Computed properties of Mn3Cu5 (P2/m)

This crystal was modelled from Mn3Pd5 (Cmmm) by replacing Pd by Cu.

We optimised the atoms and lattice with plane-wave PBEsol, keeping the symmetry. We then ran the hybrid HSE06 on the result. For comparison we relaxed it with the machine-learned potential MACE-MPA-0.

Computing times, on virtual CPUs of a shared AMD EPYC server
Method | k-points | One run
PBEsol | 8×6×3 | 84 s on 2 CPUs
r2SCAN | 8×6×3 | 78 s on 2 CPUs
HSE06 | 8×6×3 | 71 s on 16 CPUs
MACE-MPA-0 | n/a | under 1 s on 1 CPU
PBEsol+DMFT (w2dynamics) | 10×8×8 | not given
One run is the wall time to compute the 16-atom cell from scratch, at fixed geometry with those k-points, plus any analysis of its bands, orbitals and charges, which differs between methods. DMFT's k-points and times are for primitive cells, which can have fewer atoms, and one run covers its bands and all the iterations of its loop.

The relaxed crystal lies within 0.1 Å of the higher symmetry Cmmm. In a test of crystals so near a higher symmetry, about one in twenty had stopped over 1 meV per atom short of its minimum. The formation energy's elemental references include antiferromagnetic fcc Mn. HSE06 tends to make a metal's bands too wide and its moments too large, so a GGA is often nearer to measurement. The density of states is a broadened average over interpolated bands, and can be 20% or more from the value at the Fermi level itself. Bulk Mn3Cu5 was computed with one antiparallel order, which can lower its symmetry. At its relaxed geometry under PBEsol, the parallel order ends about 205 meV per magnetic atom higher, and no other order was tried.

The crystal is monoclinic (P2/m). Its 16-atom cell in POSCAR format:
Mn3Cu5
1.0
0 0 3.5276
3.6777 -3.6042 0
7.4084 7.258 0
Mn Cu
6 10
Direct
0 0 0
0.5 0.7605 0.1192
0.5 0.2395 0.3808
0 0 0.5
0.5 0.7605 0.6192
0.5 0.2395 0.8808
0 0.5 0.25
0 0 0.25
0 0.5 0
0.5 0.2563 0.1282
0.5 0.7437 0.3718
0 0.5 0.75
0 0 0.75
0 0.5 0.5
0.5 0.2563 0.6282
0.5 0.7437 0.8718

Property | Method and value
Formation energy (eV/atom) | PBEsol gives 0.153, MACE-MPA-0 gives 0.128
Volume per atom (Å³) | PBEsol gives 11.77, MACE-MPA-0 gives 12.93
Bulk modulus (GPa) | PBEsol gives 141, MACE-MPA-0 gives 117
Density of states within 0.4 eV of E_F (states/eV per atom) | PBEsol gives 0.79, HSE06 gives 0.29

It has no band gap in PBEsol, and the states at the Fermi level are mainly Mn d. It has none in HSE06 either. r2SCAN in a DFT program disagrees on the formation energy, giving −0.012 eV/atom. Dynamical mean-field theory (PBEsol+DMFT in w2dynamics; U = 6 eV and J = 0.76 eV on Mn d) describes the paramagnet at 600 K. Such results depend on U and J. The paramagnet is a bad metal, in which d electrons of Mn scatter too strongly to form quasiparticles, so it has no mass enhancement. It has unscreened d moments of up to 3.4 μB.

At 0 K, MACE-MPA-0 finds no imaginary vibration in a supercell of 64 atoms. In PBEsol it is unstable against its elements.